Relaxed structures: InAs

In InAs, one As atom in 18 was replaced by C or O. All runs used one cell of 36 atoms, in which the atoms and the lattice relaxed.

C substituting for As in InAs (P3m1), 1 in 18, relaxed in PBEsol (VASP):
{"group": "R3m", "cell": {"a": 12.748, "c": 20.972}, "sites": [["As", "3a", 0, 0, 0.0691], ["As", "3a", 0, 0, 0.7379], ["As", "9b", 0.1074, 0.2147, 0.2392], ["As", "9b", 0.1094, 0.5547, 0.5705], ["As", "9b", 0.1096, 0.2192, 0.5657], ["As", "18c", 0.0018, 0.3291, 0.4041], ["C", "3a", 0, 0, 0.4039], ["In", "3a", 0, 0, 0.2984], ["In", "3a", 0, 0, 0.6132], ["In", "3a", 0, 0, 0.944], ["In", "9b", 0.0948, 0.1896, 0.4387], ["In", "9b", 0.1096, 0.5548, 0.4456], ["In", "9b", 0.1109, 0.2219, 0.113], ["In", "18c", 0.0028, 0.3357, 0.2785]]}

O substituting for As in InAs (P3m1), 1 in 18, spin-polarized, relaxed in PBEsol (VASP):
{"group": "R3m", "cell": {"a": 12.823, "c": 20.901}, "sites": [["As", "3a", 0, 0, 0.4041], ["As", "3a", 0, 0, 0.7365], ["As", "9b", 0.1086, 0.2173, 0.9087], ["As", "9b", 0.109, 0.2179, 0.2328], ["As", "9b", 0.1108, 0.5554, 0.2368], ["As", "18c", 0.0047, 0.3363, 0.7372], ["In", "3a", 0, 0, 0.2798], ["In", "3a", 0, 0, 0.6104], ["In", "3a", 0, 0, 0.9609], ["In", "9b", 0.0998, 0.1995, 0.1052], ["In", "9b", 0.1096, 0.2191, 0.7813], ["In", "9b", 0.1107, 0.5554, 0.1118], ["In", "18c", 0.0007, 0.3356, 0.9441], ["O", "3a", 0, 0, 0.0709]]}
